Relaxed structures: In6P2As3Sb

In In6P2As3Sb, a fraction x of the In atoms was replaced by Al. Every composition used one cell of 12 atoms with 6 of these sites, and the atoms and the lattice relaxed.

In6P2As3Sb (Pmm2), relaxed in PBEsol (VASP):
{"group": "Pmm2", "cell": {"a": 4.304, "b": 12.96, "c": 6.074}, "sites": [["As", "1c", 0.5, 0, 0.9972], ["As", "2h", 0.5, 0.3242, 0.0005], ["In", "1a", 0, 0, 0.2505], ["In", "1d", 0.5, 0.5, 0.7836], ["In", "2g", 0, 0.3172, 0.2503], ["In", "2h", 0.5, 0.163, 0.7348], ["P", "2g", 0, 0.1594, 0.5002], ["Sb", "1b", 0, 0.5, 0.4973]]}

In6P2As3Sb (Pmm2), relaxed in SCAN+rVV10 (VASP):
{"group": "Pmm2", "cell": {"a": 4.289, "b": 12.933, "c": 6.07}, "sites": [["As", "1c", 0.5, 0, 0.9997], ["As", "2h", 0.5, 0.3234, 0.9989], ["In", "1a", 0, 0, 0.254], ["In", "1d", 0.5, 0.5, 0.7848], ["In", "2g", 0, 0.3177, 0.2485], ["In", "2h", 0.5, 0.1613, 0.7344], ["P", "2g", 0, 0.16, 0.5001], ["Sb", "1b", 0, 0.5, 0.4977]]}

AlIn5P2As3Sb (Pm), relaxed in PBEsol (VASP):
{"group": "Pm", "cell": {"a": 5.991, "b": 4.246, "c": 12.842, "beta": 90.03}, "sites": [["Al", "1b", 0.7379, 0.5, 0.1624], ["As", "1b", 0.99, 0.5, 0.0099], ["As", "1b", 0.9919, 0.5, 0.3141], ["As", "1b", 0.9937, 0.5, 0.6753], ["In", "1a", 0.2485, 0, 0.6833], ["In", "1a", 0.2516, 0, 0.3108], ["In", "1a", 0.2525, 0, 0.007], ["In", "1b", 0.7346, 0.5, 0.8411], ["In", "1b", 0.7835, 0.5, 0.4951], ["P", "1a", 0.4948, 0, 0.8436], ["P", "1a", 0.5306, 0, 0.1599], ["Sb", "1a", 0.4903, 0, 0.4976]]}

Al3In3P2As3Sb (Pmm2), relaxed in PBEsol (VASP):
{"group": "Pmm2", "cell": {"a": 4.158, "b": 12.514, "c": 5.86}, "sites": [["Al", "1d", 0.5, 0.5, 0.7837], ["Al", "2h", 0.5, 0.1628, 0.7352], ["As", "1c", 0.5, 0, 0.9778], ["As", "2h", 0.5, 0.3243, 0.9794], ["In", "1a", 0, 0, 0.252], ["In", "2g", 0, 0.317, 0.249], ["P", "2g", 0, 0.1597, 0.5221], ["Sb", "1b", 0, 0.5, 0.515]]}

Al3In3P2As3Sb (Pmm2), relaxed in SCAN+rVV10 (VASP):
{"group": "Pmm2", "cell": {"a": 4.151, "b": 12.465, "c": 5.859}, "sites": [["Al", "1d", 0.5, 0.5, 0.7832], ["Al", "2h", 0.5, 0.1629, 0.7356], ["As", "1c", 0.5, 0, 0.9775], ["As", "2h", 0.5, 0.3243, 0.9797], ["In", "1a", 0, 0, 0.2502], ["In", "2g", 0, 0.3165, 0.2489], ["P", "2g", 0, 0.1592, 0.5231], ["Sb", "1b", 0, 0.5, 0.5146]]}

Al5InP2As3Sb (Pmm2), relaxed in PBEsol (VASP):
{"group": "Pmm2", "cell": {"a": 4.067, "b": 12.233, "c": 5.741}, "sites": [["Al", "1d", 0.5, 0.5, 0.789], ["Al", "2g", 0, 0.3198, 0.25], ["Al", "2h", 0.5, 0.1692, 0.7327], ["As", "1c", 0.5, 0, 0.9648], ["As", "2h", 0.5, 0.3253, 0.0061], ["In", "1a", 0, 0, 0.2487], ["P", "2g", 0, 0.1694, 0.508], ["Sb", "1b", 0, 0.5, 0.504]]}

Al6P2As3Sb (Pmm2), relaxed in PBEsol (VASP):
{"group": "Pmm2", "cell": {"a": 4.024, "b": 12.104, "c": 5.666}, "sites": [["Al", "1a", 0, 0, 0.2514], ["Al", "1d", 0.5, 0.5, 0.7875], ["Al", "2g", 0, 0.3152, 0.2487], ["Al", "2h", 0.5, 0.1623, 0.7336], ["As", "1c", 0.5, 0, 0.9976], ["As", "2h", 0.5, 0.3228, 0.0004], ["P", "2g", 0, 0.1587, 0.5003], ["Sb", "1b", 0, 0.5, 0.4975]]}

Al6P2As3Sb (Pmm2), relaxed in SCAN+rVV10 (VASP):
{"group": "Pmm2", "cell": {"a": 4.013, "b": 12.074, "c": 5.655}, "sites": [["Al", "1a", 0, 0, 0.2522], ["Al", "1d", 0.5, 0.5, 0.787], ["Al", "2g", 0, 0.3154, 0.2479], ["Al", "2h", 0.5, 0.1623, 0.7344], ["As", "1c", 0.5, 0, 0.998], ["As", "2h", 0.5, 0.3229, 0], ["P", "2g", 0, 0.1591, 0.5003], ["Sb", "1b", 0, 0.5, 0.4974]]}
